Relaxed structures: W4S3Se5

Biaxial strain was applied to W4S3Se5 in the (0001) plane. Positive strain is tensile. The atoms and the rest of the lattice relaxed, so that the only stress is the imposed one.

W4S3Se5 (P3m1), -2% biaxial strain in the (0001) plane, relaxed in r2SCAN+D3(BJ) (VASP):
{"group": "P3m1", "cell": {"a": 3.183, "c": 25.868}, "sites": [["S", "1a", 0, 0, 0.8177], ["S", "1a", 0, 0, 0.938], ["S", "1b", "1/3", "2/3", 0.0567], ["Se", "1a", 0, 0, 0.3074], ["Se", "1a", 0, 0, 0.4396], ["Se", "1b", "1/3", "2/3", 0.1828], ["Se", "1b", "1/3", "2/3", 0.5639], ["Se", "1b", "1/3", "2/3", 0.6961], ["W", "1a", 0, 0, 0.1164], ["W", "1a", 0, 0, 0.63], ["W", "1b", "1/3", "2/3", 0.3735], ["W", "1b", "1/3", "2/3", 0.8778]]}

W4S3Se5 (P3m1), -2% biaxial strain in the (0001) plane, relaxed in rev-vdW-DF2 (VASP):
{"group": "P3m1", "cell": {"a": 3.186, "c": 25.915}, "sites": [["S", "1a", 0, 0, 0.8172], ["S", "1a", 0, 0, 0.9385], ["S", "1b", "1/3", "2/3", 0.0559], ["Se", "1a", 0, 0, 0.3066], ["Se", "1a", 0, 0, 0.4403], ["Se", "1b", "1/3", "2/3", 0.1834], ["Se", "1b", "1/3", "2/3", 0.5633], ["Se", "1b", "1/3", "2/3", 0.697], ["W", "1a", 0, 0, 0.1162], ["W", "1a", 0, 0, 0.6302], ["W", "1b", "1/3", "2/3", 0.3734], ["W", "1b", "1/3", "2/3", 0.8778]]}

W4S3Se5 (P3m1), -1% biaxial strain in the (0001) plane, relaxed in r2SCAN+D3(BJ) (VASP):
{"group": "P3m1", "cell": {"a": 3.215, "c": 25.758}, "sites": [["S", "1a", 0, 0, 0.8178], ["S", "1a", 0, 0, 0.9378], ["S", "1b", "1/3", "2/3", 0.0569], ["Se", "1a", 0, 0, 0.3077], ["Se", "1a", 0, 0, 0.4394], ["Se", "1b", "1/3", "2/3", 0.1827], ["Se", "1b", "1/3", "2/3", 0.5641], ["Se", "1b", "1/3", "2/3", 0.6959], ["W", "1a", 0, 0, 0.1164], ["W", "1a", 0, 0, 0.63], ["W", "1b", "1/3", "2/3", 0.3735], ["W", "1b", "1/3", "2/3", 0.8778]]}

W4S3Se5 (P3m1), -1% biaxial strain in the (0001) plane, relaxed in rev-vdW-DF2 (VASP):
{"group": "P3m1", "cell": {"a": 3.218, "c": 25.801}, "sites": [["S", "1a", 0, 0, 0.8173], ["S", "1a", 0, 0, 0.9383], ["S", "1b", "1/3", "2/3", 0.0562], ["Se", "1a", 0, 0, 0.3068], ["Se", "1a", 0, 0, 0.4401], ["Se", "1b", "1/3", "2/3", 0.1832], ["Se", "1b", "1/3", "2/3", 0.5635], ["Se", "1b", "1/3", "2/3", 0.6968], ["W", "1a", 0, 0, 0.1162], ["W", "1a", 0, 0, 0.6301], ["W", "1b", "1/3", "2/3", 0.3735], ["W", "1b", "1/3", "2/3", 0.8778]]}

W4S3Se5 (P3m1), +1% biaxial strain in the (0001) plane, relaxed in r2SCAN+D3(BJ) (VASP):
{"group": "P3m1", "cell": {"a": 3.28, "c": 25.552}, "sites": [["S", "1a", 0, 0, 0.8181], ["S", "1a", 0, 0, 0.9374], ["S", "1b", "1/3", "2/3", 0.0574], ["Se", "1a", 0, 0, 0.3081], ["Se", "1a", 0, 0, 0.439], ["Se", "1b", "1/3", "2/3", 0.1824], ["Se", "1b", "1/3", "2/3", 0.5644], ["Se", "1b", "1/3", "2/3", 0.6953], ["W", "1a", 0, 0, 0.1166], ["W", "1a", 0, 0, 0.6299], ["W", "1b", "1/3", "2/3", 0.3736], ["W", "1b", "1/3", "2/3", 0.8777]]}

W4S3Se5 (P3m1), +1% biaxial strain in the (0001) plane, relaxed in rev-vdW-DF2 (VASP):
{"group": "P3m1", "cell": {"a": 3.283, "c": 25.575}, "sites": [["S", "1a", 0, 0, 0.8176], ["S", "1a", 0, 0, 0.938], ["S", "1b", "1/3", "2/3", 0.0567], ["Se", "1a", 0, 0, 0.3073], ["Se", "1a", 0, 0, 0.4398], ["Se", "1b", "1/3", "2/3", 0.183], ["Se", "1b", "1/3", "2/3", 0.5638], ["Se", "1b", "1/3", "2/3", 0.6963], ["W", "1a", 0, 0, 0.1163], ["W", "1a", 0, 0, 0.63], ["W", "1b", "1/3", "2/3", 0.3735], ["W", "1b", "1/3", "2/3", 0.8778]]}

W4S3Se5 (P3m1), +2% biaxial strain in the (0001) plane, relaxed in r2SCAN+D3(BJ) (VASP):
{"group": "P3m1", "cell": {"a": 3.313, "c": 25.454}, "sites": [["S", "1a", 0, 0, 0.8182], ["S", "1a", 0, 0, 0.9373], ["S", "1b", "1/3", "2/3", 0.0576], ["Se", "1a", 0, 0, 0.3084], ["Se", "1a", 0, 0, 0.4388], ["Se", "1b", "1/3", "2/3", 0.1823], ["Se", "1b", "1/3", "2/3", 0.5646], ["Se", "1b", "1/3", "2/3", 0.6951], ["W", "1a", 0, 0, 0.1166], ["W", "1a", 0, 0, 0.6298], ["W", "1b", "1/3", "2/3", 0.3736], ["W", "1b", "1/3", "2/3", 0.8777]]}

W4S3Se5 (P3m1), +2% biaxial strain in the (0001) plane, relaxed in rev-vdW-DF2 (VASP):
{"group": "P3m1", "cell": {"a": 3.316, "c": 25.467}, "sites": [["S", "1a", 0, 0, 0.8177], ["S", "1a", 0, 0, 0.9378], ["S", "1b", "1/3", "2/3", 0.0569], ["Se", "1a", 0, 0, 0.3075], ["Se", "1a", 0, 0, 0.4396], ["Se", "1b", "1/3", "2/3", 0.1829], ["Se", "1b", "1/3", "2/3", 0.5639], ["Se", "1b", "1/3", "2/3", 0.696], ["W", "1a", 0, 0, 0.1164], ["W", "1a", 0, 0, 0.63], ["W", "1b", "1/3", "2/3", 0.3735], ["W", "1b", "1/3", "2/3", 0.8777]]}

W4S3Se5 (P3m1), +2% biaxial strain in the (0001) plane, other dimensions held, relaxed in r2SCAN+D3(BJ) (VASP):
{"group": "P3m1", "cell": {"a": 3.313, "c": 25.659}, "sites": [["S", "1a", 0, 0, 0.8186], ["S", "1a", 0, 0, 0.9368], ["S", "1b", "1/3", "2/3", 0.0582], ["Se", "1a", 0, 0, 0.3089], ["Se", "1a", 0, 0, 0.4384], ["Se", "1b", "1/3", "2/3", 0.1819], ["Se", "1b", "1/3", "2/3", 0.565], ["Se", "1b", "1/3", "2/3", 0.6945], ["W", "1a", 0, 0, 0.1167], ["W", "1a", 0, 0, 0.6298], ["W", "1b", "1/3", "2/3", 0.3736], ["W", "1b", "1/3", "2/3", 0.8777]]}

W4S3Se5 (P3m1), +2% biaxial strain in the (0001) plane, other dimensions held, relaxed in rev-vdW-DF2 (VASP):
{"group": "P3m1", "cell": {"a": 3.316, "c": 25.696}, "sites": [["S", "1a", 0, 0, 0.8182], ["S", "1a", 0, 0, 0.9373], ["S", "1b", "1/3", "2/3", 0.0574], ["Se", "1a", 0, 0, 0.308], ["Se", "1a", 0, 0, 0.4391], ["Se", "1b", "1/3", "2/3", 0.1824], ["Se", "1b", "1/3", "2/3", 0.5645], ["Se", "1b", "1/3", "2/3", 0.6955], ["W", "1a", 0, 0, 0.1164], ["W", "1a", 0, 0, 0.63], ["W", "1b", "1/3", "2/3", 0.3735], ["W", "1b", "1/3", "2/3", 0.8777]]}
